Computed properties of HfRhAl (Pnma)

The starting structure is a calculated one from the Open Quantum Materials Database.

The geometry is from r2SCAN (our DFT code, 500 eV cutoff) under symmetry constraints. Single-point runs followed with the hybrid HSE06 (our DFT code). Values from PBEsol (our DFT code) and the machine-learned potential PET-OMAD-S follow a separate relaxation.

Computing times, on virtual CPUs of a shared AMD EPYC server
Method | k-points | One run
r2SCAN (our DFT code) | 5×7×4 | 95 s on 1 CPU
r2SCAN (VASP) | 5×7×4 | not given
PBEsol (our DFT code) | 5×7×4 | 66 s on 1 CPU
r2SCAN-L (VASP) | 5×7×4 | not given
r2SCAN+SOC (our DFT code) | 5×7×4 | 1.7 min on 2 CPUs
HSE06 (our DFT code) | 5×7×4 | 70 s on 8 CPUs
PET-OMAD-S | n/a | under 1 s on 1 CPU
One run is the wall time to compute the 12-atom cell from scratch, at fixed geometry with those k-points, plus any analysis of its bands, orbitals and charges, which differs between methods.

HSE06 tends to make a metal's bands too wide and its moments too large, so a GGA is often nearer to measurement. The density of states is a broadened average over interpolated bands, and can be 20% or more from the value at the Fermi level itself.

{"space_group": "Pnma (No. 62)", "abc_angstrom": [6.321, 4.288, 7.456], "angles": [90, 90, 90], "sites": [["Al", "4c", 0.1432, 0.25, 0.4377], ["Rh", "4c", 0.2472, 0.25, 0.1111], ["Hf", "4c", 0.0244, 0.25, 0.8194]]}

At 0 K, PBEsol finds no imaginary vibration at the zone centre.

Property | r2SCAN | HSE06 | PBEsol | PET-OMAD-S
Formation energy (eV/atom) | −0.915 | n/a | −0.844 | −0.842
Volume per atom (Å³) | 16.84 | n/a | 16.61 | 16.56
Bulk modulus (GPa) | n/a | n/a | 161 | 150
Density of states within 0.4 eV of E_F (states/eV per atom) | 0.46 | 0.37 | 0.50 | n/a
Shear modulus (GPa) | n/a | n/a | 43 | 46
Debye temperature from elasticity (K) | n/a | n/a | 268 | 277
Highest phonon at Γ (cm⁻¹) | n/a | n/a | 339 | 336

It has no band gap in r2SCAN. It has none in HSE06 either.